Relaxed structures from a DFT study of interstitial Si in HfZrO4 (Cmmm)

They can include metastable forms and reference structures, such as a clean host or a free molecule. Learned potentials proposed many of the starting structures, and made any amorphous part.

A periodic cell (Hf12O48SiZr12, charge -1, net moment 1 μB), relaxed in HSE06:
73
Lattice="6.855 -6.8707 0 -6.855 -6.8707 0 0 0 -9.7154" pbc="T T T"
O 1.345 -10.559 -9.665
Hf -3.451 -3.648 -9.664
Hf 3.368 -3.439 -9.686
O -1.385 -10.312 -9.648
O -2.053 -6.654 -9.558
O 2.164 -6.537 -9.576
O 3.395 -8.991 -8.197
O -0.011 -12.445 -8.093
Zr 0.03 -10.318 -8.109
O -3.446 -8.968 -8.123
O 0.067 -8.214 -8.141
Zr -3.444 -6.88 -8.099
Zr 3.5 -6.869 -8.124
O 0.016 -5.532 -8.064
O 3.5 -4.736 -8.064
Zr -0.003 -3.461 -8.1
O 0.044 -1.349 -8.128
O -3.427 -4.758 -7.997
Hf -3.392 -10.293 -6.49
O -1.315 -10.285 -6.49
O 1.347 -10.285 -6.49
Hf 3.423 -10.176 -6.489
O -4.767 -6.866 -6.489
O -2.068 -6.948 -6.49
Hf 0.036 -6.896 -6.489
O 2.149 -6.92 -6.489
O 4.809 -6.92 -6.489
O -1.343 -3.362 -6.49
O 1.341 -3.426 -6.489
Hf 0.016 -0.034 -6.489
O -3.426 -4.757 -4.981
O -0.013 -12.446 -4.887
Zr 0.03 -10.318 -4.873
O -3.445 -8.968 -4.855
Zr -3.443 -6.881 -4.88
Zr 3.5 -6.869 -4.854
O 0.015 -5.532 -4.915
O 3.498 -4.736 -4.914
Zr -0.005 -3.461 -4.879
O 0.044 -1.349 -4.851
O 3.394 -8.991 -4.782
O 0.068 -8.214 -4.837
O -2.053 -6.654 -3.42
O 2.163 -6.538 -3.401
O 1.341 -10.563 -3.314
O -1.386 -10.313 -3.333
Hf -3.453 -3.647 -3.315
O -1.364 -3.423 -3.254
O 1.312 -3.449 -3.255
Hf 3.367 -3.44 -3.293
Hf -6.763 -6.881 -3.244
O -4.674 -6.88 -3.211
Hf 0.057 -6.866 -3.224
O 4.789 -6.907 -3.198
O -0.016 -12.445 -1.631
Zr -0.275 -10.396 -1.634
O -3.446 -9.004 -1.632
O 3.114 -9.007 -1.63
Si 1.433 -8.587 -1.63
O -0.901 -7.961 -1.632
Zr -3.032 -6.988 -1.631
Zr 3.373 -6.72 -1.631
O 0.038 -5.482 -1.631
O -3.302 -4.816 -1.632
O 3.497 -4.709 -1.632
Zr -0.05 -3.425 -1.632
O 0.047 -1.343 -1.632
O -4.673 -6.881 -0.053
O 4.79 -6.906 -0.064
Hf -6.763 -6.882 -0.02
Hf 0.058 -6.864 -0.038
O -1.363 -3.422 -0.009
O 1.313 -3.448 -0.009

A periodic cell (Hf12O48SiZr12, charge -2), relaxed in HSE06:
73
Lattice="6.855 -6.8707 0 -6.855 -6.8707 0 0 0 -9.7154" pbc="T T T"
Hf -3.474 -3.625 -9.676
Hf 3.378 -3.441 -9.689
O 1.354 -10.692 -9.64
O -1.381 -10.302 -9.647
O 2.172 -6.48 -9.568
O -2.053 -6.678 -9.55
O 3.372 -8.982 -8.196
O -0.046 -12.456 -8.079
Zr 0.042 -10.318 -8.117
O -3.443 -8.96 -8.126
O 0.063 -8.223 -8.097
Zr -3.448 -6.867 -8.105
Zr 3.496 -6.855 -8.127
O 0.023 -5.524 -8.06
O 3.516 -4.723 -8.056
Zr 0.003 -3.468 -8.105
O 0.046 -1.351 -8.136
O -3.4 -4.748 -8.001
Hf -3.377 -10.274 -6.49
O -1.306 -10.292 -6.49
O 1.358 -10.312 -6.49
Hf 3.43 -10.178 -6.489
O -4.774 -6.857 -6.488
O -2.078 -6.938 -6.489
Hf 0.029 -6.875 -6.49
O 2.149 -6.901 -6.488
O 4.8 -6.941 -6.489
O 1.349 -3.417 -6.489
O -1.338 -3.346 -6.49
Hf 0.008 -0.045 -6.489
O -3.398 -4.747 -4.977
O -0.048 -12.457 -4.9
Zr 0.04 -10.318 -4.865
O -3.443 -8.961 -4.851
O 0.063 -8.223 -4.881
Zr -3.445 -6.869 -4.875
Zr 3.496 -6.855 -4.851
O 0.022 -5.524 -4.92
O 3.519 -4.724 -4.925
Zr 0.001 -3.467 -4.874
O 3.37 -8.982 -4.782
O 0.046 -1.351 -4.843
O -2.052 -6.677 -3.429
O 2.173 -6.469 -3.411
O 1.349 -10.694 -3.34
O -1.383 -10.304 -3.333
Hf -3.478 -3.625 -3.303
O -1.365 -3.42 -3.257
O 1.318 -3.446 -3.252
Hf 3.377 -3.445 -3.29
Hf -6.769 -6.869 -3.239
O -4.677 -6.879 -3.21
Hf 0.081 -6.913 -3.222
O 4.779 -6.915 -3.198
O -0.041 -12.443 -1.631
Zr -0.244 -10.361 -1.633
O -3.441 -9.002 -1.633
O 3.111 -9.005 -1.629
Si 1.379 -8.538 -1.634
O -0.914 -7.947 -1.633
Zr -3.014 -6.984 -1.632
Zr 3.34 -6.728 -1.632
O 0.035 -5.491 -1.63
O -3.278 -4.813 -1.632
O 3.505 -4.706 -1.63
Zr -0.059 -3.446 -1.632
O 0.043 -1.342 -1.632
O -4.678 -6.879 -0.053
O 4.781 -6.913 -0.064
Hf -6.771 -6.871 -0.024
Hf 0.08 -6.916 -0.042
O -1.363 -3.42 -0.006
O 1.32 -3.444 -0.012

A periodic cell (Hf12O48SiZr12, charge -3, net moment 1 μB), relaxed in HSE06:
73
Lattice="6.855 -6.8707 0 -6.855 -6.8707 0 0 0 -9.7154" pbc="T T T"
O -1.275 -10.327 -9.675
O 2.021 -6.968 -9.713
O 4.717 -6.863 -9.689
Hf -0.077 -6.795 -9.713
O -1.22 -3.547 -9.656
O -2.192 -6.748 -9.635
O 0.045 -12.375 -8.097
Zr 0.085 -10.25 -8.094
O -3.409 -9.011 -8.099
O 3.516 -9.03 -8.097
O -0.07 -8.161 -8.099
Zr -3.547 -6.927 -8.097
Zr 3.378 -6.939 -8.1
O 0.046 -5.498 -8.102
O -3.481 -4.815 -8.094
O 3.409 -4.81 -8.096
Zr 0.112 -3.383 -8.099
O -0.001 -1.298 -8.095
Hf -3.329 -10.374 -6.46
O -1.27 -10.325 -6.513
O 1.42 -10.212 -6.469
O 2.022 -6.972 -6.477
O 4.717 -6.859 -6.506
O -2.196 -6.756 -6.55
Hf -0.084 -6.787 -6.486
Hf 6.772 -6.802 -6.453
O -1.22 -3.554 -6.543
Hf -3.336 -3.524 -6.481
O 1.415 -3.418 -6.453
O -4.828 -6.897 -6.441
O 3.955 -9.077 -5.022
O -0.527 -8.106 -5.028
O -0.006 -12.354 -4.872
Zr -3.459 -6.92 -4.865
O -0.029 -5.511 -4.857
O 3.47 -4.829 -4.895
Zr 0.063 -3.401 -4.876
O -0.013 -1.294 -4.855
Zr 0.075 -10.086 -4.823
O -3.397 -9.026 -4.849
Zr 3.34 -7.083 -4.82
O -3.384 -4.8 -4.844
O 1.998 -6.518 -3.256
Hf -0.04 -13.616 -3.236
O 1.483 -10.547 -3.214
O -1.307 -10.366 -3.24
Si 1.722 -8.625 -3.233
O -4.789 -6.893 -3.233
Hf -0.13 -6.898 -3.24
O 4.744 -6.851 -3.239
O -2.181 -6.81 -3.247
Hf 3.482 -3.597 -3.24
O -1.201 -3.494 -3.237
Hf -3.218 -3.425 -3.242
O 1.39 -3.424 -3.242
Zr 3.332 -7.086 -1.666
O -0.02 -12.355 -1.601
Zr 0.056 -10.092 -1.643
O -3.394 -9.03 -1.629
Zr -3.434 -6.926 -1.607
O -0.02 -5.514 -1.625
O -3.366 -4.806 -1.634
O 3.461 -4.831 -1.587
Zr 0.07 -3.404 -1.604
O -0.015 -1.298 -1.623
O 3.935 -9.08 -1.456
O -0.557 -8.108 -1.456
Hf -3.331 -10.379 -0.019
O 1.417 -10.21 -0.015
O -4.823 -6.897 -0.043
Hf 6.775 -6.807 -0.025
Hf -3.336 -3.533 0
O 1.417 -3.419 -0.024

A periodic cell (Hf12O48SiZr12, charge -4), relaxed in HSE06:
73
Lattice="6.855 -6.8707 0 -6.855 -6.8707 0 0 0 -9.7154" pbc="T T T"
Si -1.707 -12.022 -9.694
O 1.395 -10.22 -9.695
Hf -3.393 -10.138 -9.698
Hf 3.537 -9.863 -9.696
O -1.111 -9.325 -9.696
O 4.552 -7.847 -9.697
Hf -0.096 -7.308 -9.696
O -4.75 -6.97 -9.695
O 2.046 -6.952 -9.697
O -2.12 -6.813 -9.697
O -1.294 -3.488 -9.695
O 1.336 -3.329 -9.697
Hf -0.02 -0.164 -9.695
Zr -0.031 -10.407 -8.139
Zr 3.471 -6.765 -8.14
Zr -3.479 -6.735 -8.077
O 0.005 -5.624 -8.125
O -3.419 -4.677 -8.126
Zr 0.069 -3.567 -8.077
O 0.457 -12.49 -7.961
O -3.414 -8.912 -8.035
O 2.975 -4.682 -7.961
O 0.002 -1.389 -8.033
O 3.266 -8.913 -7.882
O 0.176 -8.257 -7.883
O -1.379 -10.382 -6.501
Hf 3.358 -10.331 -6.465
Hf -6.789 -6.881 -6.465
O -2.045 -6.824 -6.517
Hf 0.083 -6.841 -6.464
O 4.82 -6.788 -6.502
O -1.368 -3.479 -6.518
Hf 3.375 -3.42 -6.468
O 1.294 -10.36 -6.388
O -4.68 -6.936 -6.377
O 2.147 -6.811 -6.388
O 1.266 -3.363 -6.375
O -0.002 -12.432 -4.838
Zr -0.065 -10.317 -4.838
O -3.372 -8.958 -4.839
O 3.499 -8.971 -4.839
O -0.058 -8.201 -4.838
Zr -3.274 -6.893 -4.838
Zr 3.506 -6.855 -4.839
O -0.014 -5.512 -4.838
O -3.4 -4.789 -4.838
O 3.442 -4.74 -4.839
Zr -0.14 -3.408 -4.838
O -0.043 -1.343 -4.838
O 1.294 -10.361 -3.289
O -4.68 -6.937 -3.301
O 2.147 -6.811 -3.288
O 1.266 -3.365 -3.3
O -1.38 -10.384 -3.174
Hf 3.357 -10.331 -3.213
Hf -6.79 -6.88 -3.209
O -2.046 -6.822 -3.16
Hf 0.083 -6.841 -3.212
O 4.82 -6.789 -3.175
O -1.369 -3.477 -3.159
Hf 3.374 -3.42 -3.212
O 3.264 -8.914 -1.794
O 0.175 -8.259 -1.795
O 0.463 -12.489 -1.716
O 2.984 -4.681 -1.715
O -3.415 -8.911 -1.643
Zr -3.481 -6.734 -1.6
O 0.005 -5.624 -1.55
O -3.418 -4.677 -1.551
Zr 0.065 -3.567 -1.599
O 0 -1.389 -1.643
Zr -0.031 -10.407 -1.536
Zr 3.472 -6.764 -1.537

A periodic cell (Hf12O48SiZr12, charge +3, net moment 1 μB), relaxed in HSE06:
73
Lattice="6.855 -6.8707 0 -6.855 -6.8707 0 0 0 -9.7154" pbc="T T T"
O 4.707 -6.926 -9.701
Hf 0.001 -6.844 -9.698
Hf 3.386 -3.458 -9.696
O -1.299 -3.398 -9.703
Hf 3.604 -10.062 -9.609
Hf -0.195 -0.248 -9.611
O -0.065 -12.464 -8.163
O -3.399 -4.7 -8.16
Zr -0.101 -10.362 -8.051
O -3.463 -8.934 -8.141
O 0.052 -8.265 -8.147
O 0.03 -5.577 -8.078
O 3.407 -4.729 -8.078
O 3.388 -8.925 -8.03
Zr -3.328 -6.823 -8.028
Zr 3.347 -6.79 -8.045
Zr 0.06 -3.522 -8.048
O -0.004 -1.396 -8.038
O -4.789 -6.839 -6.597
O 1.309 -10.361 -6.516
O -1.343 -10.298 -6.474
Hf -3.461 -10.223 -6.472
Hf 0.018 -6.961 -6.471
O -2.054 -6.879 -6.497
O 4.772 -6.856 -6.505
Hf -6.82 -6.838 -6.461
Hf -3.448 -3.485 -6.463
O -1.36 -3.477 -6.495
O 2.108 -6.874 -6.435
O 1.315 -3.429 -6.444
Zr 0.055 -10.326 -4.868
O 3.411 -8.974 -4.855
Zr 3.523 -6.844 -4.868
O 0.037 -5.549 -4.908
O 3.412 -4.76 -4.906
Zr -0.087 -3.471 -4.866
O -0.034 -1.355 -4.867
O 0.014 -12.418 -4.834
O -3.477 -8.975 -4.83
O 0.045 -8.226 -4.835
Zr -3.508 -6.864 -4.836
O -3.51 -4.733 -4.82
O -1.401 -10.33 -3.318
Hf 3.373 -10.216 -3.279
O 2.146 -6.865 -3.261
O -1.972 -6.799 -3.305
Hf 0.087 -6.798 -3.293
Hf 3.334 -3.513 -3.292
O 1.286 -3.439 -3.254
Hf 0.058 -0.092 -3.3
O 1.266 -10.289 -3.155
O 4.81 -6.818 -3.192
O -1.399 -3.49 -3.2
O -4.774 -6.842 -3.057
Zr -3.178 -7.065 -1.77
Zr -0.284 -10.106 -1.725
O -3.35 -9.042 -1.64
O 3.422 -8.976 -1.61
O -0.029 -8.162 -1.631
Zr 3.397 -6.841 -1.635
O 0.032 -5.531 -1.615
O 3.421 -4.771 -1.615
Zr 0.01 -3.463 -1.637
O -0.024 -1.335 -1.613
O 0.243 -12.334 -1.54
O -3.706 -4.816 -1.539
Si 1.701 -12.034 -0.849
O 1.399 -10.599 -0.092
O -4.863 -6.571 -0.071
O -1.348 -10.312 -0.003
O -2.086 -6.858 -0.012
O 2.084 -6.871 -0.002
O 1.328 -3.423 -0.003

A periodic cell (Hf12O48SiZr12, net moment 2 μB), relaxed in HSE06:
73
Lattice="6.855 -6.8707 0 -6.855 -6.8707 0 0 0 -9.7154" pbc="T T T"
O 1.332 -10.395 -9.685
O 4.746 -6.882 -9.686
Hf 6.838 -6.859 -9.683
O -1.342 -3.541 -9.698
O -4.761 -6.84 -9.643
O -0.003 -12.413 -8.096
Zr -0.037 -10.317 -8.095
O -3.399 -8.994 -8.095
O 3.382 -8.993 -8.095
O -0.066 -8.193 -8.094
Zr -3.351 -6.873 -8.095
Zr 3.357 -6.894 -8.095
O -0.035 -5.596 -8.095
O -3.395 -4.794 -8.095
O 3.429 -4.798 -8.095
Zr 0.019 -3.464 -8.096
O -0.009 -1.358 -8.095
O -1.335 -10.426 -6.462
O 1.332 -10.397 -6.505
Hf -0.048 -6.878 -6.467
O 4.746 -6.881 -6.504
Hf 6.838 -6.858 -6.508
O -4.761 -6.838 -6.547
O 1.338 -3.577 -6.473
Hf -3.419 -3.479 -6.469
O -1.341 -3.541 -6.491
Hf 3.405 -3.47 -6.473
O -2.115 -6.831 -6.417
O 2.056 -6.84 -6.442
O -0.027 -8.386 -5.062
O 0.19 -1.362 -5.047
Zr 0.045 -10.514 -4.877
O -3.402 -8.964 -4.885
O 3.493 -8.966 -4.913
Zr -3.605 -6.871 -4.899
Zr 3.472 -6.86 -4.887
O 0.005 -12.545 -4.78
O -3.575 -4.776 -4.805
O 3.441 -4.776 -4.83
Zr -0.045 -3.409 -4.789
O -0.089 -5.808 -4.549
Hf -3.407 -10.277 -3.237
O -1.289 -10.255 -3.237
O 1.288 -9.949 -3.237
Hf 0.298 -7.662 -3.236
O -4.8 -7.013 -3.237
O 2.15 -7.05 -3.237
O -2.041 -6.778 -3.236
O 4.748 -6.804 -3.237
Si -1.156 -5.321 -3.236
O 1.408 -3.377 -3.237
Hf -3.104 -3.338 -3.236
O -1.152 -2.406 -3.239
Hf -0.103 -0.4 -3.238
O -0.086 -5.81 -1.925
O 0.006 -12.545 -1.694
O -3.578 -4.776 -1.669
Zr -0.045 -3.41 -1.687
Zr 0.045 -10.514 -1.597
O -3.403 -8.963 -1.591
O 3.492 -8.966 -1.56
Zr -3.606 -6.87 -1.576
Zr 3.472 -6.859 -1.586
O 3.441 -4.776 -1.645
O -0.027 -8.386 -1.412
O 0.189 -1.363 -1.429
O -2.116 -6.83 -0.058
O -1.335 -10.427 -0.012
Hf -0.049 -6.879 -0.006
O 2.055 -6.839 -0.032
O 1.337 -3.575 -0.003
Hf -3.418 -3.479 -0.004
Hf 3.405 -3.469 -0.002

A periodic cell (Hf12O48SiZr12, charge +4), relaxed in DD-RSH-CAM:
73
Lattice="6.855 -6.8707 0 -6.855 -6.8707 0 0 0 -9.7154" pbc="T T T"
O 4.705 -6.929 -9.703
Hf 0.025 -6.834 -9.694
Hf 3.39 -3.474 -9.694
O -1.29 -3.379 -9.703
Hf 3.608 -10.07 -9.612
Hf -0.193 -0.239 -9.612
O -0.039 -12.468 -8.157
O -3.401 -4.713 -8.157
O -3.469 -8.932 -8.14
O 0.03 -8.249 -8.14
O 0.003 -5.577 -8.076
O 3.412 -4.732 -8.076
Zr -0.101 -10.352 -8.047
O 3.396 -8.926 -8.037
Zr -3.339 -6.828 -8.048
Zr 3.353 -6.793 -8.047
Zr 0.062 -3.516 -8.047
O 0.02 -1.382 -8.037
Hf 0.005 -13.704 -6.467
O 1.306 -10.353 -6.51
O -1.336 -10.312 -6.478
Hf -3.46 -10.232 -6.47
O -2.104 -6.867 -6.478
Hf 0.019 -6.948 -6.471
O -4.746 -6.827 -6.51
O 4.765 -6.85 -6.491
Hf -3.445 -3.476 -6.467
O -1.35 -3.46 -6.491
O 2.101 -6.871 -6.443
O 1.314 -3.437 -6.443
Zr 0.055 -10.326 -4.867
O 3.406 -8.978 -4.855
Zr -3.495 -6.854 -4.866
Zr 3.498 -6.846 -4.866
O 0.002 -5.551 -4.899
O 3.413 -4.757 -4.899
Zr -0.083 -3.463 -4.866
O 0.009 -1.331 -4.855
O 0.047 -12.434 -4.829
O -3.462 -8.963 -4.842
O 0.022 -8.217 -4.842
O -3.486 -4.746 -4.83
O -1.391 -10.332 -3.308
Hf 3.379 -10.218 -3.28
O 2.127 -6.861 -3.253
O -2.049 -6.848 -3.308
Hf 0.074 -6.802 -3.296
Hf 3.341 -3.507 -3.296
O 1.288 -3.448 -3.253
Hf 0.037 -0.091 -3.281
O 1.264 -10.273 -3.166
O -4.705 -6.906 -3.165
O 4.803 -6.834 -3.202
O -1.387 -3.474 -3.202
Zr -0.272 -10.097 -1.725
Zr -3.167 -7.083 -1.725
O -3.362 -9.037 -1.632
O 3.419 -8.983 -1.611
O -0.078 -8.143 -1.631
Zr 3.397 -6.843 -1.638
O -0.007 -5.538 -1.622
O 3.422 -4.771 -1.622
Zr 0.019 -3.465 -1.637
O -0.004 -1.326 -1.612
O 0.284 -12.343 -1.548
O -3.724 -4.837 -1.549
Si 1.708 -12.025 -0.832
O 1.398 -10.61 -0.093
O -4.837 -6.57 -0.093
O -1.337 -10.317 -0.005
O -2.102 -6.862 -0.005
O 2.087 -6.867 -0.003
O 1.329 -3.443 -0.003

A periodic cell (Hf12O48SiZr12, charge +3, net moment 1 μB), relaxed in DD-RSH-CAM:
73
Lattice="6.855 -6.8707 0 -6.855 -6.8707 0 0 0 -9.7154" pbc="T T T"
O -1.259 -10.284 -9.677
Hf -0.04 -6.859 -9.667
O 2.062 -6.899 -9.654
O 4.731 -6.945 -9.708
Hf -3.319 -3.544 -9.681
Hf 3.505 -3.531 -9.71
O -1.26 -3.384 -9.673
O 1.405 -10.416 -9.649
O -2.115 -7.009 -9.617
O -0.039 -12.446 -8.067
Zr 0.015 -10.421 -8.082
O -3.512 -9.087 -8.082
O 3.451 -9.052 -8.105
Zr -3.617 -7.044 -8.09
Zr 3.476 -6.922 -8.122
O -0.169 -5.425 -8.136
O 3.465 -4.849 -8.056
Zr 0.204 -3.311 -8.136
O 0.033 -1.3 -8.078
O 0.18 -8.247 -7.889
O -3.12 -4.898 -7.888
O -1.294 -10.355 -6.442
O 1.369 -10.362 -6.442
Hf 3.381 -10.212 -6.442
Si 0.55 -7.598 -6.442
O -2.32 -7.166 -6.442
O 2.089 -7.127 -6.442
O 4.713 -6.952 -6.442
O -4.866 -6.901 -6.442
Hf 6.783 -6.874 -6.442
Hf -1.276 -5.516 -6.442
O -1.237 -3.455 -6.442
O 1.382 -3.492 -6.442
Hf 3.489 -3.523 -6.442
O 0.181 -8.247 -4.995
O -3.118 -4.898 -4.998
O -0.038 -12.446 -4.818
Zr 0.015 -10.42 -4.802
O -3.511 -9.087 -4.803
O 3.45 -9.052 -4.78
Zr -3.618 -7.044 -4.795
Zr 3.476 -6.922 -4.762
O 3.465 -4.849 -4.828
O 0.033 -1.3 -4.806
O -0.168 -5.426 -4.749
Zr 0.203 -3.311 -4.747
O -2.115 -7.008 -3.268
O 1.405 -10.417 -3.235
O -1.259 -10.284 -3.207
Hf -0.04 -6.859 -3.217
O 2.062 -6.898 -3.23
O 4.731 -6.946 -3.176
Hf 6.826 -6.866 -3.155
Hf -3.319 -3.544 -3.203
Hf 3.505 -3.532 -3.174
O -1.259 -3.384 -3.211
O -4.785 -6.869 -3.145
O 1.4 -3.483 -3.146
O -0.044 -12.404 -1.584
Zr 0.124 -10.29 -1.584
O -3.378 -9.061 -1.585
O 3.435 -9.098 -1.584
O 0.029 -8.197 -1.584
Zr -3.355 -6.965 -1.585
Zr 3.346 -6.975 -1.584
O -0.056 -5.596 -1.584
O -3.288 -4.854 -1.585
O 3.477 -4.86 -1.584
Zr -0.006 -3.448 -1.584
O 0.011 -1.337 -1.584
O -4.785 -6.869 -0.024
Hf 6.826 -6.867 -0.014
O 1.4 -3.483 -0.022

A periodic cell (Hf12O48SiZr12, charge +2), relaxed in DD-RSH-CAM:
73
Lattice="6.855 -6.8707 0 -6.855 -6.8707 0 0 0 -9.7154" pbc="T T T"
O 1.405 -10.422 -9.665
O -1.263 -10.286 -9.67
O 4.731 -6.952 -9.707
Hf -0.036 -6.876 -9.659
O 2.068 -6.893 -9.657
Hf -3.321 -3.549 -9.681
Hf 3.502 -3.534 -9.704
O -1.268 -3.342 -9.691
O -2.12 -7.032 -9.614
O -0.21 -5.376 -8.238
O -0.032 -12.436 -8.078
Zr 0.037 -10.385 -8.077
O -3.514 -9.086 -8.076
O 3.471 -9.068 -8.098
Zr -3.627 -7.028 -8.093
Zr 3.463 -6.942 -8.109
O 3.46 -4.855 -8.056
Zr 0.184 -3.306 -8.133
O 0.025 -1.288 -8.07
O 0.248 -8.271 -7.92
O -3.167 -4.896 -7.94
O 1.387 -10.418 -6.442
O -1.291 -10.344 -6.442
Hf 3.402 -10.257 -6.442
Si 0.508 -7.48 -6.442
O 2.138 -7.189 -6.442
O -2.356 -7.142 -6.443
O -4.874 -6.899 -6.442
O 4.722 -6.93 -6.441
Hf 6.782 -6.836 -6.442
Hf -1.186 -5.58 -6.443
O -1.221 -3.475 -6.441
O 1.378 -3.519 -6.441
Hf 3.488 -3.527 -6.443
O 0.247 -8.272 -4.963
O -3.165 -4.897 -4.944
O -0.032 -12.437 -4.806
Zr 0.036 -10.385 -4.807
O -3.512 -9.086 -4.809
O 3.471 -9.068 -4.786
Zr -3.628 -7.028 -4.792
Zr 3.462 -6.942 -4.775
O 3.46 -4.855 -4.828
O 0.026 -1.287 -4.814
Zr 0.182 -3.305 -4.749
O -0.209 -5.377 -4.649
O -2.12 -7.033 -3.271
O 1.406 -10.421 -3.219
O -1.264 -10.287 -3.214
O 4.73 -6.953 -3.177
Hf -0.036 -6.877 -3.229
O 2.069 -6.893 -3.227
Hf 6.819 -6.867 -3.156
Hf -3.323 -3.548 -3.203
O 1.4 -3.466 -3.15
Hf 3.501 -3.534 -3.18
O -1.268 -3.341 -3.193
O -4.789 -6.877 -3.135
O -0.059 -12.405 -1.584
Zr 0.113 -10.294 -1.585
O -3.374 -9.067 -1.584
O 3.415 -9.091 -1.584
O 0.025 -8.209 -1.585
Zr -3.349 -6.972 -1.585
Zr 3.352 -6.981 -1.584
O -0.052 -5.6 -1.585
O -3.271 -4.862 -1.585
O 3.476 -4.858 -1.584
Zr -0.004 -3.462 -1.585
O 0.018 -1.335 -1.584
O -4.789 -6.876 -0.035
Hf 6.819 -6.869 -0.012
O 1.4 -3.465 -0.019

A periodic cell (Hf12O48SiZr12, charge +1, net moment 1 μB), relaxed in DD-RSH-CAM:
73
Lattice="6.855 -6.8707 0 -6.855 -6.8707 0 0 0 -9.7154" pbc="T T T"
Hf 3.447 -10.283 -9.677
O 1.333 -10.214 -9.676
Hf 0.015 -6.902 -9.695
O 2.11 -6.918 -9.695
O -1.288 -3.419 -9.687
O 1.375 -3.401 -9.706
O 0.012 -12.41 -8.095
Zr -0.069 -10.288 -8.105
O -3.321 -9.002 -8.066
O 3.477 -8.933 -8.09
O -0.063 -8.19 -8.08
Zr -3.428 -6.852 -8.106
Zr 3.463 -6.857 -8.098
O 0.061 -5.533 -8.081
O 3.483 -4.757 -8.1
O -3.39 -4.739 -8.08
Zr 0.081 -3.423 -8.096
O 0.004 -1.328 -8.126
O 1.396 -10.205 -6.616
Hf -3.32 -10.392 -6.497
Hf 3.518 -10.212 -6.502
O -4.758 -6.926 -6.516
O 2.082 -6.938 -6.465
O 4.761 -6.889 -6.457
O -2.084 -6.774 -6.515
Hf -0.01 -6.824 -6.513
O -1.266 -3.443 -6.466
O 1.416 -3.381 -6.453
Hf 0.008 -0.06 -6.514
O -1.236 -10.416 -6.419
O -3.754 -4.669 -4.99
O 0.079 -12.467 -4.864
Zr 0.401 -10.513 -4.946
O -0.199 -8.377 -4.903
Zr -3.429 -6.685 -4.862
O 0.033 -5.531 -4.891
O 3.414 -4.808 -4.868
Zr 0.055 -3.407 -4.872
O 0.013 -1.339 -4.859
O -3.08 -9.03 -4.775
O 3.485 -9.025 -4.801
Zr 3.385 -6.977 -4.833
Si -1.634 -8.583 -4.024
O -1.296 -10.107 -3.376
O 1.41 -10.348 -3.206
O -4.738 -6.981 -3.249
O 4.75 -6.859 -3.229
O 2.027 -6.832 -3.235
Hf -0.176 -6.612 -3.153
O -2.343 -5.804 -3.19
Hf -3.272 -3.746 -3.179
Hf 3.325 -3.707 -3.156
O 1.354 -3.473 -3.226
O -1.249 -3.386 -3.232
Hf -0.001 -0.029 -3.223
O 0.013 -12.375 -1.657
O -3.405 -9.055 -1.689
O 3.497 -9.06 -1.659
Zr 0.155 -10.235 -1.587
O 0.081 -8.154 -1.619
Zr 3.391 -7.011 -1.624
Zr -3.396 -6.864 -1.647
Zr 0.002 -3.359 -1.566
O 0.01 -1.303 -1.608
O -0.022 -5.475 -1.524
O 3.455 -4.836 -1.55
O -3.639 -4.77 -1.417
O -1.292 -10.293 -0.057
Hf 0.013 -13.677 -0.013
Hf -3.376 -10.245 -0.007
O -4.743 -6.91 -0.022
O -2.077 -6.901 -0.021
O 4.764 -6.896 -0.014

A periodic cell (Hf12O48SiZr12), relaxed in DD-RSH-CAM:
73
Lattice="6.855 -6.8707 0 -6.855 -6.8707 0 0 0 -9.7154" pbc="T T T"
O 1.338 -10.433 -9.703
Hf -0.048 -6.892 -9.712
O 4.742 -6.88 -9.696
Hf 6.844 -6.866 -9.678
O -4.75 -6.824 -9.67
O 1.358 -3.572 -9.699
Hf 3.405 -3.469 -9.711
O -0.001 -12.435 -8.08
Zr -0.024 -10.339 -8.098
O -3.407 -8.996 -8.095
O 3.389 -8.99 -8.113
O -0.052 -8.205 -8.095
Zr -3.372 -6.877 -8.095
Zr 3.358 -6.889 -8.097
O -0.028 -5.607 -8.094
O -3.407 -4.796 -8.109
O 3.434 -4.795 -8.089
Zr 0.009 -3.472 -8.069
O -0.011 -1.364 -8.098
O -1.331 -10.427 -6.471
O 1.32 -10.396 -6.516
O -4.766 -6.872 -6.53
Hf -0.048 -6.899 -6.48
O 4.734 -6.88 -6.5
O -1.361 -3.562 -6.503
O 1.327 -3.569 -6.46
Hf -3.416 -3.478 -6.494
Hf 3.377 -3.454 -6.469
Hf -0.021 -0.026 -6.494
O -2.118 -6.83 -6.432
O 2.061 -6.835 -6.445
O -0.006 -8.392 -5.057
O 0.107 -1.381 -5.005
Zr 0.033 -10.526 -4.899
O -3.382 -8.953 -4.89
O 3.469 -8.957 -4.929
Zr -3.595 -6.857 -4.897
Zr 3.469 -6.835 -4.89
O -0.001 -12.553 -4.791
O -3.612 -4.763 -4.849
O 3.435 -4.762 -4.823
Zr -0.092 -3.446 -4.694
O -0.096 -5.814 -4.561
Hf -3.206 -3.292 -3.273
Hf -3.393 -10.249 -3.239
O -1.269 -10.234 -3.244
O 1.296 -9.975 -3.243
Hf 0.294 -7.679 -3.235
O -4.778 -6.99 -3.231
O 2.14 -7.048 -3.239
O -2.021 -6.782 -3.248
O 4.735 -6.806 -3.239
Si -1.107 -5.344 -3.248
O 1.452 -3.24 -3.213
O -1.223 -2.422 -3.157
Hf -0.117 -0.394 -3.225
O -0.136 -5.831 -1.902
O -0.008 -12.545 -1.684
O -3.427 -4.759 -1.69
O 3.44 -4.766 -1.651
Zr 0.025 -3.399 -1.702
Zr 0.03 -10.52 -1.591
O -3.367 -8.954 -1.58
O 3.442 -8.961 -1.565
Zr -3.571 -6.88 -1.58
Zr 3.469 -6.848 -1.589
O -0.002 -8.398 -1.412
O 0.204 -1.35 -1.437
O -1.323 -10.435 -0.009
O -2.114 -6.851 -0.034
O 2.062 -6.828 -0.033
Hf -3.396 -3.468 -0.015
O -1.324 -3.544 -0.02
